Relaxed structures: TiAgAl3

One point defect at a time was put into TiAgAl3: Al vacancy (next to 3 Ag and 9 Al); Al-on-Ti antisite. The perfect cell has 35 atoms. Its lattice was held, and the atoms relaxed.

TiAgAl3 (R3m), relaxed in r2SCAN (VASP):
{"group": "R3m", "cell": {"a": 2.89, "c": 33.96}, "sites": [["Ag", "3a", 0, 0, 0.3994], ["Al", "3a", 0, 0, 0.0004], ["Al", "3a", 0, 0, 0.6], ["Al", "3a", 0, 0, 0.7998], ["Ti", "3a", 0, 0, 0.2004]]}

TiAgAl3 (R3m), relaxed in PBEsol (VASP):
{"group": "R3m", "cell": {"a": 2.884, "c": 33.792}, "sites": [["Ag", "3a", 0, 0, 0.6004], ["Al", "3a", 0, 0, 0.2003], ["Al", "3a", 0, 0, 0.4003], ["Al", "3a", 0, 0, 0.9992], ["Ti", "3a", 0, 0, 0.7997]]}

A neutral Al vacancy (next to 3 Ag and 9 Al) in TiAgAl3 (R3m), 35-atom cell, relaxed in r2SCAN (VASP):
{"group": "R3", "cell": {"a": 7.647, "c": 33.96}, "sites": [["Ag", "3a", 0, 0, 0.3995], ["Ag", "9b", 0.0483, 0.238, 0.0657], ["Ag", "9b", 0.1399, 0.7112, 0.3991], ["Al", "3a", 0, 0, 0.6001], ["Al", "3a", 0, 0, 0.7996], ["Al", "9b", 0.0455, 0.2392, 0.2671], ["Al", "9b", 0.0505, 0.2386, 0.4665], ["Al", "9b", 0.0566, 0.2436, 0.667], ["Al", "9b", 0.1387, 0.7151, 0.6001], ["Al", "9b", 0.1414, 0.7142, 0.0003], ["Al", "9b", 0.1443, 0.7149, 0.7998], ["Ti", "3a", 0, 0, 0.2008], ["Ti", "9b", 0.0485, 0.2376, 0.8671], ["Ti", "9b", 0.1442, 0.7158, 0.2003]]}

A neutral Al vacancy (next to 3 Ag and 9 Al) in TiAgAl3 (R3m), 35-atom cell, relaxed in PBEsol (VASP):
{"group": "R3", "cell": {"a": 7.63, "c": 33.792}, "sites": [["Ag", "3a", 0, 0, 0.6005], ["Ag", "9b", 0.0452, 0.8071, 0.2674], ["Ag", "9b", 0.1441, 0.4293, 0.6007], ["Al", "3a", 0, 0, 0.2005], ["Al", "3a", 0, 0, 0.4], ["Al", "9b", 0.0479, 0.8106, 0.867], ["Al", "9b", 0.0481, 0.8072, 0.0668], ["Al", "9b", 0.0502, 0.8084, 0.6659], ["Al", "9b", 0.1407, 0.4273, 0.3999], ["Al", "9b", 0.1445, 0.4281, 0.2003], ["Al", "9b", 0.1451, 0.4215, 0.9991], ["Ti", "3a", 0, 0, 0.7995], ["Ti", "9b", 0.0486, 0.8106, 0.4665], ["Ti", "9b", 0.144, 0.4288, 0.7998]]}

A neutral Al-on-Ti antisite in TiAgAl3 (R3m), 35-atom cell, relaxed in r2SCAN (VASP):
{"group": "R3", "cell": {"a": 7.647, "c": 33.96}, "sites": [["Ag", "3a", 0, 0, 0.9703], ["Ag", "9b", 0.0467, 0.2366, 0.638], ["Ag", "9b", 0.144, 0.7164, 0.9705], ["Al", "3a", 0, 0, 0.1716], ["Al", "3a", 0, 0, 0.3709], ["Al", "3a", 0, 0, 0.5719], ["Al", "3a", 0, 0, 0.7725], ["Al", "9b", 0.0451, 0.2363, 0.0378], ["Al", "9b", 0.0492, 0.2483, 0.8385], ["Al", "9b", 0.0512, 0.2393, 0.2387], ["Al", "9b", 0.1355, 0.7156, 0.3712], ["Al", "9b", 0.1416, 0.7114, 0.1713], ["Al", "9b", 0.1439, 0.7145, 0.5714], ["Ti", "9b", 0.0436, 0.2324, 0.4384], ["Ti", "9b", 0.1448, 0.7106, 0.7717]]}

A neutral Al-on-Ti antisite in TiAgAl3 (R3m), 35-atom cell, relaxed in PBEsol (VASP):
{"group": "R3", "cell": {"a": 7.63, "c": 33.792}, "sites": [["Ag", "3a", 0, 0, 0.3152], ["Ag", "9b", 0.0502, 0.8111, 0.9817], ["Ag", "9b", 0.1437, 0.4303, 0.3141], ["Al", "3a", 0, 0, 0.1145], ["Al", "3a", 0, 0, 0.5134], ["Al", "3a", 0, 0, 0.7134], ["Al", "3a", 0, 0, 0.915], ["Al", "9b", 0.044, 0.8075, 0.7815], ["Al", "9b", 0.048, 0.8106, 0.3804], ["Al", "9b", 0.049, 0.8015, 0.5814], ["Al", "9b", 0.1337, 0.4177, 0.1141], ["Al", "9b", 0.1413, 0.4303, 0.9147], ["Al", "9b", 0.1453, 0.4271, 0.7132], ["Ti", "9b", 0.0436, 0.8115, 0.1809], ["Ti", "9b", 0.145, 0.4349, 0.5141]]}
